Relaxed structures: FeS2

One point defect at a time was put into strained FeS2: Fe-on-S antisite; S-on-Fe antisite. The perfect cell has 24 atoms. Its lattice was held, and the atoms relaxed.

A neutral Fe-on-S antisite in FeS2 (Pnnm), under +2% of biaxial strain in the (001) plane, 24-atom cell, spin-polarized, relaxed in PBE (VASP):
24
Lattice="-4.5254 5.5189 0 -4.5254 -5.5189 0 -4.5254 0 6.7151" pbc="T T T"
S -3.572 -3.452 0.006
S -3.608 2.079 0.017
S -5.856 -4.819 1.679
Fe -6.775 -2.766 1.679
S -7.716 -0.672 1.679
S -3.226 -0.655 1.679
Fe -5.913 0.575 1.679
Fe -6.802 2.802 1.679
S -8.134 -3.439 3.341
S -5.444 -2.07 3.361
Fe -9.06 0.002 3.382
Fe -4.517 0.007 3.361
S -8.098 2.067 3.352
S -5.453 3.449 3.359
Fe -6.78 -2.76 5.027
S -7.697 -0.698 5.022
S -5.869 0.691 5.017
Fe -6.78 2.758 5.045
S -10.395 0.691 5.056
S -7.697 4.821 5.051
S -9.969 -2.07 6.711
Fe -9.043 0.007 6.711
Fe -4.535 0.002 6.691
S -9.978 3.449 6.714

A neutral S-on-Fe antisite in FeS2 (Pnnm), under +2% of biaxial strain in the (001) plane, 24-atom cell, spin-polarized, relaxed in PBE (VASP):
{"group": "C2/m", "cell": {"a": 9.051, "b": 13.43, "c": 7.137, "beta": 129.35}, "sites": [["Fe", "2c", 0, 0, 0.5], ["Fe", "4g", 0, 0.1276, 0], ["Fe", "4g", 0, 0.3742, 0], ["Fe", "4h", 0, 0.2486, 0.5], ["S", "2d", 0, 0.5, 0.5], ["S", "4i", 0.0797, 0, 0.8711], ["S", "4i", 0.0929, 0.5, 0.9016], ["S", "8j", 0.0864, 0.2502, 0.8753], ["S", "8j", 0.2088, 0.1248, 0.625], ["S", "8j", 0.2222, 0.3647, 0.6343]]}
